Relaxed structures: ZrTiMoN3

In ZrTiMoN3, every Mo atom was replaced by Cr, Nb or W. Each began in the structure of ZrTiMoN3, and the atoms and the lattice relaxed within its symmetry.

ZrTiCrN3 (P3m1), spin-polarized, not the ground state, relaxed in PBEsol:
{"group": "P3m1", "cell": {"a": 3.066, "c": 7.219}, "sites": [["Cr", "1b", "1/3", "2/3", 0.9922], ["N", "1a", 0, 0, 0.1397], ["N", "1b", "1/3", "2/3", 0.5164], ["N", "1c", "2/3", "1/3", 0.8424], ["Ti", "1a", 0, 0, 0.6829], ["Zr", "1c", "2/3", "1/3", 0.3263]]}

ZrTiNbN3 (P3m1), relaxed in PBEsol:
{"group": "P3m1", "cell": {"a": 3.097, "c": 7.599}, "sites": [["N", "1a", 0, 0, 0.1596], ["N", "1b", "1/3", "2/3", 0.5156], ["N", "1c", "2/3", "1/3", 0.823], ["Nb", "1b", "1/3", "2/3", 0.992], ["Ti", "1a", 0, 0, 0.6729], ["Zr", "1c", "2/3", "1/3", 0.3369]]}

ZrTiWN3 (P3m1), unstable to distortion according to a learned potential, relaxed in PBEsol:
{"group": "P3m1", "cell": {"a": 3.064, "c": 7.596}, "sites": [["N", "1a", 0, 0, 0.1527], ["N", "1b", "1/3", "2/3", 0.5183], ["N", "1c", "2/3", "1/3", 0.8285], ["Ti", "1a", 0, 0, 0.6702], ["W", "1b", "1/3", "2/3", 0.9921], ["Zr", "1c", "2/3", "1/3", 0.3382]]}

ZrTiCrN3 (P3m1), held on the lattice of ZrTiMoN3, spin-polarized, relaxed in PBEsol:
{"group": "P3m1", "cell": {"a": 3.069, "c": 7.556}, "sites": [["Cr", "1b", "1/3", "2/3", 0.9939], ["N", "1a", 0, 0, 0.141], ["N", "1b", "1/3", "2/3", 0.5173], ["N", "1c", "2/3", "1/3", 0.8402], ["Ti", "1a", 0, 0, 0.6782], ["Zr", "1c", "2/3", "1/3", 0.3293]]}
